Relaxed structures: Zr4GeC2As

Films of Zr4GeC2As with (11-20) faces were cut to different thicknesses. Each has the bulk's composition, and bare surfaces. The in-plane lattice was held at the bulk's, and all atoms relaxed.

Zr4GeC2As (P-6m2), relaxed in PBEsol:
{"group": "P-6m2", "cell": {"a": 3.365, "c": 13.116}, "sites": [["As", "1d", "1/3", "2/3", 0.5], ["C", "2i", "2/3", "1/3", 0.2567], ["Ge", "1a", 0, 0, 0], ["Zr", "2g", 0, 0, 0.3533], ["Zr", "2h", "1/3", "2/3", 0.1619]]}

Zr4GeC2As (P-6m2), relaxed in r2SCAN+D3(BJ):
{"group": "P-6m2", "cell": {"a": 3.404, "c": 13.022}, "sites": [["As", "1d", "1/3", "2/3", 0.5], ["C", "2i", "2/3", "1/3", 0.257], ["Ge", "1a", 0, 0, 0], ["Zr", "2g", 0, 0, 0.3547], ["Zr", "2h", "1/3", "2/3", 0.1612]]}

The (11-20) surface of Zr4GeC2As (P-6m2), 5.0 Å film, relaxed in r2SCAN:
24
Lattice="13.0698 0 0 0 5.9229 0 0 0 16.3655" pbc="T T F"
As 6.535 1.3 6.094
Zr 4.563 3.085 6.527
Zr 8.507 3.085 6.527
Zr 2.289 0.874 6.579
Zr 10.781 0.874 6.579
C 3.431 4.958 6.682
C 9.639 4.958 6.682
Ge 0 2.443 6.85
Ge 0 0.026 8.183
Zr 4.774 0.046 8.183
Zr 8.296 0.046 8.183
C 3.465 1.989 8.183
C 9.605 1.989 8.183
As 6.535 3.938 8.183
Zr 2.066 4.019 8.183
Zr 11.004 4.019 8.183
Ge 0 2.443 9.515
C 3.431 4.958 9.683
C 9.639 4.958 9.683
Zr 2.289 0.874 9.787
Zr 10.781 0.874 9.787
Zr 4.563 3.085 9.838
Zr 8.507 3.085 9.838
As 6.535 1.3 10.272

The (11-20) surface of Zr4GeC2As (P-6m2), 5.0 Å film, relaxed in PBEsol:
24
Lattice="13.1161 0 0 0 5.8291 0 0 0 16.3655" pbc="T T F"
As 6.558 1.268 6.213
Zr 4.564 3.028 6.544
Zr 8.552 3.028 6.544
Zr 2.288 0.869 6.593
Zr 10.829 0.869 6.593
C 3.432 4.881 6.683
C 9.685 4.881 6.683
Ge 0 2.436 6.859
Ge 0 0.022 8.183
Zr 4.78 0.047 8.183
Zr 8.336 0.047 8.183
C 3.452 1.963 8.183
C 9.665 1.963 8.183
As 6.558 3.848 8.183
Zr 2.089 3.94 8.183
Zr 11.028 3.94 8.183
Ge 0 2.436 9.507
C 3.432 4.881 9.682
C 9.685 4.881 9.682
Zr 2.288 0.869 9.772
Zr 10.829 0.869 9.772
Zr 4.564 3.028 9.822
Zr 8.552 3.028 9.822
As 6.558 1.268 10.152

The (11-20) surface of Zr4GeC2As (P-6m2), 5.0 Å film, relaxed in r2SCAN+D3(BJ):
24
Lattice="13.0223 0 0 0 5.8951 0 0 0 16.3655" pbc="T T F"
As 6.511 1.275 6.092
Zr 4.549 3.069 6.522
Zr 8.473 3.069 6.522
Zr 2.278 0.875 6.571
Zr 10.744 0.875 6.571
C 3.417 4.935 6.681
C 9.605 4.935 6.681
Ge 0 2.445 6.85
Ge 0 0.031 8.183
Zr 4.759 0.048 8.183
Zr 8.263 0.048 8.183
C 3.451 1.981 8.183
C 9.572 1.981 8.183
As 6.511 3.912 8.183
Zr 2.057 3.998 8.183
Zr 10.965 3.998 8.183
Ge 0 2.445 9.515
C 3.417 4.935 9.685
C 9.605 4.935 9.685
Zr 2.278 0.875 9.794
Zr 10.744 0.875 9.794
Zr 4.549 3.069 9.843
Zr 8.473 3.069 9.843
As 6.511 1.275 10.273

The (11-20) surface of Zr4GeC2As (P-6m2), 6.7 Å film, relaxed in r2SCAN:
32
Lattice="13.0698 0 0 0 5.9229 0 0 0 18.0482" pbc="T T F"
As 6.535 1.28 6.133
Zr 2.229 0.852 6.548
Zr 10.841 0.852 6.548
Zr 4.546 3.095 6.504
Zr 8.524 3.095 6.504
C 3.377 4.964 6.695
C 9.693 4.964 6.695
Ge 0 2.321 7.512
Ge 0 5.758 7.816
As 6.535 3.987 8.031
Zr 4.73 0.085 8.109
Zr 8.339 0.085 8.109
C 3.466 2.035 8.104
C 9.604 2.035 8.104
Zr 2.125 4.013 8.265
Zr 10.945 4.013 8.265
Zr 2.125 1.052 9.783
Zr 10.945 1.052 9.783
Zr 4.73 3.047 9.94
Zr 8.339 3.047 9.94
C 3.466 4.997 9.944
C 9.604 4.997 9.944
As 6.535 1.026 10.017
Ge 0 2.797 10.232
Ge 0 5.282 10.536
C 3.377 2.002 11.353
C 9.693 2.002 11.353
Zr 4.546 0.133 11.544
Zr 8.524 0.133 11.544
Zr 2.229 3.813 11.5
Zr 10.841 3.813 11.5
As 6.535 4.241 11.915

The (11-20) surface of Zr4GeC2As (P-6m2), 6.7 Å film, relaxed in PBEsol:
32
Lattice="13.1161 0 0 0 5.8291 0 0 0 18.0482" pbc="T T F"
As 6.558 1.263 6.26
Zr 4.55 3.047 6.534
Zr 8.566 3.047 6.534
Zr 2.238 0.859 6.575
Zr 10.878 0.859 6.575
C 3.373 4.886 6.699
C 9.744 4.886 6.699
Ge 0 2.312 7.518
Ge 0 5.654 7.83
As 6.558 3.899 8.048
Zr 4.727 0.075 8.133
Zr 8.389 0.075 8.133
C 3.459 2.001 8.123
C 9.657 2.001 8.123
Zr 2.143 3.941 8.276
Zr 10.973 3.941 8.276
Zr 2.143 1.027 9.772
Zr 10.973 1.027 9.772
Zr 4.727 2.989 9.916
Zr 8.389 2.989 9.916
C 3.459 4.916 9.926
C 9.657 4.916 9.926
As 6.558 0.984 10
Ge 0 2.74 10.218
Ge 0 5.227 10.53
C 3.373 1.971 11.349
C 9.744 1.971 11.349
Zr 4.55 0.133 11.515
Zr 8.566 0.133 11.515
Zr 2.238 3.774 11.473
Zr 10.878 3.774 11.473
As 6.558 4.177 11.789

The (11-20) surface of Zr4GeC2As (P-6m2), 6.7 Å film, relaxed in r2SCAN+D3(BJ):
32
Lattice="13.0223 0 0 0 5.8951 0 0 0 18.0482" pbc="T T F"
As 6.511 1.262 6.136
Zr 2.217 0.853 6.543
Zr 10.806 0.853 6.543
Zr 4.529 3.078 6.5
Zr 8.493 3.078 6.5
C 3.362 4.941 6.693
C 9.66 4.941 6.693
Ge 0 2.319 7.505
Ge 0 5.737 7.825
As 6.511 3.959 8.032
Zr 4.713 0.084 8.111
Zr 8.309 0.084 8.111
C 3.452 2.026 8.105
C 9.57 2.026 8.105
Zr 2.115 3.995 8.266
Zr 10.907 3.995 8.266
Zr 2.115 1.047 9.782
Zr 10.907 1.047 9.782
Zr 4.713 3.031 9.937
Zr 8.309 3.031 9.937
C 3.452 4.974 9.943
C 9.57 4.974 9.943
As 6.511 1.012 10.016
Ge 0 2.789 10.224
Ge 0 5.267 10.543
C 3.362 1.993 11.355
C 9.66 1.993 11.355
Zr 4.529 0.131 11.549
Zr 8.493 0.131 11.549
Zr 2.217 3.801 11.505
Zr 10.806 3.801 11.505
As 6.511 4.21 11.912

The (11-20) surface of Zr4GeC2As (P-6m2), 8.4 Å film, relaxed in r2SCAN:
40
Lattice="13.0698 0 0 0 5.9229 0 0 0 19.731" pbc="T T F"
As 6.535 1.274 6.052
Zr 4.569 3.072 6.519
Zr 8.5 3.072 6.519
Zr 2.199 0.856 6.559
Zr 10.871 0.856 6.559
C 3.369 4.93 6.67
C 9.701 4.93 6.67
Ge 0 2.441 6.926
Ge 0 0.011 8.041
Zr 4.699 0.046 8.115
Zr 8.371 0.046 8.115
C 3.411 1.987 8.102
C 9.659 1.987 8.102
As 6.535 3.971 8.057
Zr 2.075 3.983 8.168
Zr 10.995 3.983 8.168
Zr 2.135 0.998 9.865
As 6.535 1.044 9.865
Zr 10.935 0.998 9.865
Ge 0 2.894 9.865
Zr 4.624 2.993 9.865
Zr 8.446 2.993 9.865
C 3.379 4.966 9.865
C 9.691 4.966 9.865
Zr 4.699 0.046 11.616
Zr 8.371 0.046 11.616
C 3.411 1.987 11.629
C 9.659 1.987 11.629
Zr 2.075 3.983 11.563
Zr 10.995 3.983 11.563
Ge 0 0.011 11.69
As 6.535 3.971 11.674
Ge 0 2.441 12.805
C 3.369 4.93 13.061
C 9.701 4.93 13.061
Zr 2.199 0.856 13.172
Zr 10.871 0.856 13.172
Zr 4.569 3.072 13.212
Zr 8.5 3.072 13.212
As 6.535 1.274 13.679

The (11-20) surface of Zr4GeC2As (P-6m2), 8.4 Å film, relaxed in PBEsol:
40
Lattice="13.1161 0 0 0 5.8291 0 0 0 19.731" pbc="T T F"
As 6.558 1.256 6.193
Zr 2.197 0.852 6.604
Zr 10.919 0.852 6.604
Zr 4.56 3.014 6.552
Zr 8.556 3.014 6.552
C 3.376 4.857 6.693
C 9.741 4.857 6.693
Ge 0 2.441 6.97
Ge 0 0.011 8.107
Zr 4.71 0.041 8.136
Zr 8.407 0.041 8.136
C 3.41 1.956 8.131
C 9.706 1.956 8.131
As 6.558 3.883 8.076
Zr 2.098 3.913 8.197
Zr 11.018 3.913 8.197
Zr 2.157 0.978 9.865
As 6.558 1.015 9.865
Zr 10.959 0.978 9.865
Ge 0 2.859 9.865
Zr 4.635 2.944 9.865
Zr 8.481 2.944 9.865
C 3.399 4.887 9.865
C 9.717 4.887 9.865
Zr 2.098 3.913 11.534
Zr 11.018 3.913 11.534
Ge 0 0.011 11.624
Zr 4.71 0.041 11.595
Zr 8.407 0.041 11.595
C 3.41 1.956 11.6
C 9.706 1.956 11.6
As 6.558 3.883 11.655
Ge 0 2.441 12.761
C 3.376 4.857 13.038
C 9.741 4.857 13.038
Zr 2.197 0.852 13.127
Zr 10.919 0.852 13.127
Zr 4.56 3.014 13.179
Zr 8.556 3.014 13.179
As 6.558 1.256 13.537

The (11-20) surface of Zr4GeC2As (P-6m2), 8.4 Å film, relaxed in r2SCAN+D3(BJ):
40
Lattice="13.0223 0 0 0 5.8951 0 0 0 19.731" pbc="T T F"
As 6.511 1.252 6.061
Zr 4.553 3.055 6.517
Zr 8.469 3.055 6.517
Zr 2.188 0.854 6.557
Zr 10.834 0.854 6.557
C 3.356 4.907 6.67
C 9.666 4.907 6.67
Ge 0 2.44 6.933
Ge 0 0.016 8.05
Zr 4.684 0.046 8.117
Zr 8.338 0.046 8.117
C 3.397 1.979 8.104
C 9.625 1.979 8.104
As 6.511 3.946 8.062
Zr 2.066 3.965 8.172
Zr 10.956 3.965 8.172
Zr 2.125 0.995 9.865
As 6.511 1.035 9.865
Zr 10.898 0.995 9.865
Ge 0 2.89 9.865
Zr 4.609 2.979 9.865
Zr 8.413 2.979 9.865
C 3.367 4.944 9.865
C 9.655 4.944 9.865
Zr 4.684 0.046 11.614
Zr 8.338 0.046 11.614
C 3.397 1.979 11.627
C 9.625 1.979 11.627
Zr 2.066 3.965 11.559
Zr 10.956 3.965 11.559
Ge 0 0.016 11.681
As 6.511 3.946 11.669
Ge 0 2.44 12.798
C 3.356 4.907 13.061
C 9.666 4.907 13.061
Zr 2.188 0.854 13.174
Zr 10.834 0.854 13.174
Zr 4.553 3.055 13.214
Zr 8.469 3.055 13.214
As 6.511 1.252 13.67
